Relaxed structures: Sc2MoAl3

In Sc2MoAl3, a fraction x of the Al atoms was replaced by Ga. Every composition used one cell of 6 atoms with 3 of these sites, and the atoms and the lattice relaxed.

Sc2MoAl3 (R-3m), relaxed in r2SCAN-L (VASP):
{"group": "R-3m", "cell": {"a": 5.331, "c": 13.063}, "sites": [["Al", "9d", 0, 0.5, 0.5], ["Mo", "3a", 0, 0, 0], ["Sc", "6c", 0, 0, 0.3707]]}

Sc2MoAl3 (R-3m), relaxed in HSE06 (our DFT code):
{"group": "R-3m", "cell": {"a": 5.347, "c": 13.087}, "sites": [["Al", "9d", 0, 0.5, 0.5], ["Mo", "3a", 0, 0, 0], ["Sc", "6c", 0, 0, 0.3699]]}

Sc2MoAl3 (R-3m), relaxed in LDA (CP2K):
{"group": "R-3m", "cell": {"a": 5.253, "c": 12.85}, "sites": [["Al", "9d", 0, 0.5, 0.5], ["Mo", "3a", 0, 0, 0], ["Sc", "6c", 0, 0, 0.3709]]}

Sc2MoAl2Ga (C2/m), relaxed in PBEsol (our DFT code):
{"group": "C2/m", "cell": {"a": 9.155, "b": 5.307, "c": 5.294, "beta": 125.32}, "sites": [["Al", "4f", 0.25, 0.25, 0.5], ["Ga", "2c", 0, 0, 0.5], ["Mo", "2a", 0, 0, 0], ["Sc", "4i", 0.1299, 0.5, 0.8889]]}

Sc2MoAl2Ga (C2/m), relaxed in r2SCAN-L (VASP):
{"group": "C2/m", "cell": {"a": 9.185, "b": 5.319, "c": 5.326, "beta": 125.32}, "sites": [["Al", "4f", 0.25, 0.25, 0.5], ["Ga", "2c", 0, 0, 0.5], ["Mo", "2a", 0, 0, 0], ["Sc", "4i", 0.1292, 0.5, 0.8888]]}

Sc2MoAl2Ga (C2/m), relaxed in HSE06 (our DFT code):
{"group": "C2/m", "cell": {"a": 9.205, "b": 5.336, "c": 5.333, "beta": 125.33}, "sites": [["Al", "4f", 0.25, 0.25, 0.5], ["Ga", "2c", 0, 0, 0.5], ["Mo", "2a", 0, 0, 0], ["Sc", "4i", 0.1303, 0.5, 0.8907]]}

Sc2MoAl2Ga (C2/m), relaxed in LDA (CP2K):
{"group": "C2/m", "cell": {"a": 9.05, "b": 5.233, "c": 5.239, "beta": 125.34}, "sites": [["Al", "4f", 0.25, 0.25, 0.5], ["Ga", "2c", 0, 0, 0.5], ["Mo", "2a", 0, 0, 0], ["Sc", "4i", 0.1295, 0.5, 0.8881]]}

Sc2MoAlGa2 (C2/m), relaxed in PBEsol (our DFT code):
{"group": "C2/m", "cell": {"a": 9.115, "b": 5.294, "c": 5.264, "beta": 125.2}, "sites": [["Al", "2c", 0, 0, 0.5], ["Ga", "4f", 0.25, 0.25, 0.5], ["Mo", "2a", 0, 0, 0], ["Sc", "4i", 0.1302, 0.5, 0.8894]]}

Sc2MoAlGa2 (C2/m), relaxed in r2SCAN-L (VASP):
{"group": "C2/m", "cell": {"a": 9.151, "b": 5.319, "c": 5.289, "beta": 125.02}, "sites": [["Al", "2c", 0, 0, 0.5], ["Ga", "4f", 0.25, 0.25, 0.5], ["Mo", "2a", 0, 0, 0], ["Sc", "4i", 0.131, 0.5, 0.8898]]}

Sc2MoAlGa2 (C2/m), relaxed in HSE06 (our DFT code):
{"group": "C2/m", "cell": {"a": 9.183, "b": 5.322, "c": 5.303, "beta": 125.11}, "sites": [["Al", "2c", 0, 0, 0.5], ["Ga", "4f", 0.25, 0.25, 0.5], ["Mo", "2a", 0, 0, 0], ["Sc", "4i", 0.131, 0.5, 0.8915]]}

Sc2MoGa3 (R-3m), relaxed in PBEsol (our DFT code):
{"group": "R-3m", "cell": {"a": 5.277, "c": 12.818}, "sites": [["Ga", "9d", 0, 0.5, 0.5], ["Mo", "3a", 0, 0, 0], ["Sc", "6c", 0, 0, 0.3697]]}

Sc2MoGa3 (R-3m), relaxed in r2SCAN-L (VASP):
{"group": "R-3m", "cell": {"a": 5.306, "c": 12.92}, "sites": [["Ga", "9d", 0, 0.5, 0.5], ["Mo", "3a", 0, 0, 0], ["Sc", "6c", 0, 0, 0.3696]]}

Sc2MoGa3 (R-3m), relaxed in HSE06 (our DFT code):
{"group": "R-3m", "cell": {"a": 5.309, "c": 12.964}, "sites": [["Ga", "9d", 0, 0.5, 0.5], ["Mo", "3a", 0, 0, 0], ["Sc", "6c", 0, 0, 0.3691]]}
